Relaxed structures: Ba2Ga3Sn

In Ba2Ga3Sn, every Ga atom was replaced by Al, Zn or Ge. Each began in the structure of Ba2Ga3Sn, and the atoms and the lattice relaxed within its symmetry.

Ba2Ga3Sn (Pmm2), relaxed in N12 (VASP):
{"group": "Pmm2", "cell": {"a": 4.495, "b": 5.03, "c": 7.795}, "sites": [["Ba", "1a", 0, 0, 0.0008], ["Ba", "1c", 0.5, 0, 0.4942], ["Ga", "1b", 0, 0.5, 0.3258], ["Ga", "1b", 0, 0.5, 0.6466], ["Ga", "1d", 0.5, 0.5, 0.1798], ["Sn", "1d", 0.5, 0.5, 0.8329]]}

Ba2Ga3Sn (Pmm2), relaxed in PBEsol+D3(BJ) (VASP):
{"group": "Pmm2", "cell": {"a": 4.428, "b": 4.943, "c": 7.682}, "sites": [["Ba", "1a", 0, 0, 0.0011], ["Ba", "1c", 0.5, 0, 0.4943], ["Ga", "1b", 0, 0.5, 0.3257], ["Ga", "1b", 0, 0.5, 0.6459], ["Ga", "1d", 0.5, 0.5, 0.1801], ["Sn", "1d", 0.5, 0.5, 0.8328]]}

Ba2Al3Sn (Pmm2), relaxed in N12 (VASP):
{"group": "Pmm2", "cell": {"a": 4.547, "b": 4.976, "c": 7.88}, "sites": [["Al", "1b", 0, 0.5, 0.3269], ["Al", "1b", 0, 0.5, 0.652], ["Al", "1d", 0.5, 0.5, 0.1742], ["Ba", "1a", 0, 0, 0.0024], ["Ba", "1c", 0.5, 0, 0.492], ["Sn", "1d", 0.5, 0.5, 0.8325]]}

Ba2Al3Sn (Pmm2), relaxed in PBEsol+D3(BJ) (VASP):
{"group": "Pmm2", "cell": {"a": 4.553, "b": 4.965, "c": 7.885}, "sites": [["Al", "1b", 0, 0.5, 0.3267], ["Al", "1b", 0, 0.5, 0.6519], ["Al", "1d", 0.5, 0.5, 0.1748], ["Ba", "1a", 0, 0, 0.9974], ["Ba", "1c", 0.5, 0, 0.4962], ["Sn", "1d", 0.5, 0.5, 0.833]]}

Ba2Zn3Sn (Pmm2), relaxed in N12 (VASP):
{"group": "Pmm2", "cell": {"a": 4.602, "b": 4.72, "c": 8.136}, "sites": [["Ba", "1a", 0, 0, 0.9951], ["Ba", "1c", 0.5, 0, 0.4978], ["Sn", "1d", 0.5, 0.5, 0.8301], ["Zn", "1b", 0, 0.5, 0.3331], ["Zn", "1b", 0, 0.5, 0.6569], ["Zn", "1d", 0.5, 0.5, 0.167]]}

Ba2Zn3Sn (Pmm2), relaxed in PBEsol+D3(BJ) (VASP):
{"group": "Pmm2", "cell": {"a": 4.473, "b": 4.638, "c": 7.952}, "sites": [["Ba", "1a", 0, 0, 0.9981], ["Ba", "1c", 0.5, 0, 0.4959], ["Sn", "1d", 0.5, 0.5, 0.8305], ["Zn", "1b", 0, 0.5, 0.3323], ["Zn", "1b", 0, 0.5, 0.6535], ["Zn", "1d", 0.5, 0.5, 0.1698]]}

Ba2Ge3Sn (Pmm2), relaxed in N12 (VASP):
{"group": "Pmm2", "cell": {"a": 4.559, "b": 4.763, "c": 8.041}, "sites": [["Ba", "1a", 0, 0, 0.0073], ["Ba", "1c", 0.5, 0, 0.4908], ["Ge", "1b", 0, 0.5, 0.3282], ["Ge", "1b", 0, 0.5, 0.6441], ["Ge", "1d", 0.5, 0.5, 0.1787], ["Sn", "1d", 0.5, 0.5, 0.831]]}

Ba2Ge3Sn (Pmm2), relaxed in PBEsol+D3(BJ) (VASP):
{"group": "Pmm2", "cell": {"a": 4.526, "b": 4.669, "c": 7.904}, "sites": [["Ba", "1a", 0, 0, 0.0062], ["Ba", "1c", 0.5, 0, 0.4908], ["Ge", "1b", 0, 0.5, 0.3269], ["Ge", "1b", 0, 0.5, 0.6465], ["Ge", "1d", 0.5, 0.5, 0.1778], ["Sn", "1d", 0.5, 0.5, 0.8319]]}

Ba2Al3Sn (Pmm2), held on the lattice of Ba2Ga3Sn, relaxed in PBEsol (our DFT code):
{"group": "Pmm2", "cell": {"a": 4.479, "b": 5.047, "c": 7.766}, "sites": [["Al", "1b", 0, 0.5, 0.3265], ["Al", "1b", 0, 0.5, 0.6523], ["Al", "1d", 0.5, 0.5, 0.1744], ["Ba", "1a", 0, 0, 0.9974], ["Ba", "1c", 0.5, 0, 0.4962], ["Sn", "1d", 0.5, 0.5, 0.8332]]}

Ba2Al3Sn (Pmm2), held on the lattice of Ba2Ga3Sn, relaxed in N12 (VASP):
{"group": "Pmm2", "cell": {"a": 4.495, "b": 5.03, "c": 7.795}, "sites": [["Al", "1b", 0, 0.5, 0.3267], ["Al", "1b", 0, 0.5, 0.6519], ["Al", "1d", 0.5, 0.5, 0.1743], ["Ba", "1a", 0, 0, 0.0025], ["Ba", "1c", 0.5, 0, 0.492], ["Sn", "1d", 0.5, 0.5, 0.8327]]}

Ba2Al3Sn (Pmm2), held on the lattice of Ba2Ga3Sn, relaxed in PBEsol+D3(BJ) (VASP):
{"group": "Pmm2", "cell": {"a": 4.428, "b": 4.944, "c": 7.682}, "sites": [["Al", "1b", 0, 0.5, 0.3263], ["Al", "1b", 0, 0.5, 0.6519], ["Al", "1d", 0.5, 0.5, 0.1748], ["Ba", "1a", 0, 0, 0.9979], ["Ba", "1c", 0.5, 0, 0.4958], ["Sn", "1d", 0.5, 0.5, 0.8335]]}
